Relaxed structures: Sb2STe2

In Sb2STe2, every Sb atom was replaced by As or Bi. Each began in the structure of Sb2STe2, and the atoms and the lattice relaxed within its symmetry.

As2STe2 (Cm), relaxed in rev-vdW-DF2 (VASP):
{"group": "Cm", "cell": {"a": 13.872, "b": 3.912, "c": 9.845, "beta": 95.22}, "sites": [["As", "2a", 0.0158, 0, 0.781], ["As", "2a", 0.2369, 0, 0.1715], ["As", "2a", 0.2757, 0.5, 0.8446], ["As", "2a", 0.4777, 0.5, 0.2126], ["S", "2a", 0.0591, 0.5, 0.3195], ["S", "2a", 0.3594, 0, 0.0313], ["Te", "2a", 0.1277, 0.5, 0.9978], ["Te", "2a", 0.1895, 0, 0.6682], ["Te", "2a", 0.3236, 0.5, 0.3585], ["Te", "2a", 0.4346, 0, 0.6148]]}

Bi2STe2 (Cm), unstable to distortion according to a learned potential, relaxed in r2SCAN+D3(BJ) (VASP):
{"group": "Cm", "cell": {"a": 15.378, "b": 4.178, "c": 10.036, "beta": 93.13}, "sites": [["Bi", "2a", 0.0263, 0, 0.7894], ["Bi", "2a", 0.2321, 0, 0.196], ["Bi", "2a", 0.2796, 0.5, 0.8247], ["Bi", "2a", 0.474, 0.5, 0.1987], ["S", "2a", 0.0517, 0.5, 0.3212], ["S", "2a", 0.3524, 0, 0.0246], ["Te", "2a", 0.1342, 0.5, 0.9999], ["Te", "2a", 0.1876, 0, 0.644], ["Te", "2a", 0.327, 0.5, 0.3716], ["Te", "2a", 0.4351, 0, 0.6298]]}

Bi2STe2 (Cm), unstable to distortion according to a learned potential, relaxed in rev-vdW-DF2 (VASP):
{"group": "Cm", "cell": {"a": 15.382, "b": 4.203, "c": 9.823, "beta": 93.04}, "sites": [["Bi", "2a", 0.0269, 0, 0.7888], ["Bi", "2a", 0.2292, 0, 0.2028], ["Bi", "2a", 0.2827, 0.5, 0.8204], ["Bi", "2a", 0.473, 0.5, 0.1969], ["S", "2a", 0.0522, 0.5, 0.3266], ["S", "2a", 0.3529, 0, 0.0261], ["Te", "2a", 0.1337, 0.5, 0.0001], ["Te", "2a", 0.1886, 0, 0.6352], ["Te", "2a", 0.3267, 0.5, 0.3807], ["Te", "2a", 0.4341, 0, 0.6223]]}

As2STe2 (Cm), held on the lattice of Sb2STe2, relaxed in r2SCAN+D3(BJ) (VASP):
{"group": "Cm", "cell": {"a": 14.835, "b": 4.094, "c": 10.148, "beta": 94.12}, "sites": [["As", "2a", 0.0269, 0, 0.7858], ["As", "2a", 0.2405, 0, 0.1716], ["As", "2a", 0.2692, 0.5, 0.8547], ["As", "2a", 0.4631, 0.5, 0.193], ["S", "2a", 0.0393, 0.5, 0.2781], ["S", "2a", 0.3464, 0, 0.0264], ["Te", "2a", 0.1381, 0.5, 0.0169], ["Te", "2a", 0.1917, 0, 0.6924], ["Te", "2a", 0.3292, 0.5, 0.3448], ["Te", "2a", 0.4555, 0, 0.6361]]}

As2STe2 (Cm), held on the lattice of Sb2STe2, relaxed in rev-vdW-DF2 (VASP):
{"group": "Cm", "cell": {"a": 14.855, "b": 4.125, "c": 9.874, "beta": 93.66}, "sites": [["As", "2a", 0.0281, 0, 0.7858], ["As", "2a", 0.2385, 0, 0.1785], ["As", "2a", 0.273, 0.5, 0.8482], ["As", "2a", 0.4605, 0.5, 0.1918], ["S", "2a", 0.0387, 0.5, 0.2819], ["S", "2a", 0.3482, 0, 0.0277], ["Te", "2a", 0.1377, 0.5, 0.0162], ["Te", "2a", 0.1943, 0, 0.6814], ["Te", "2a", 0.3271, 0.5, 0.3577], ["Te", "2a", 0.4539, 0, 0.6308]]}
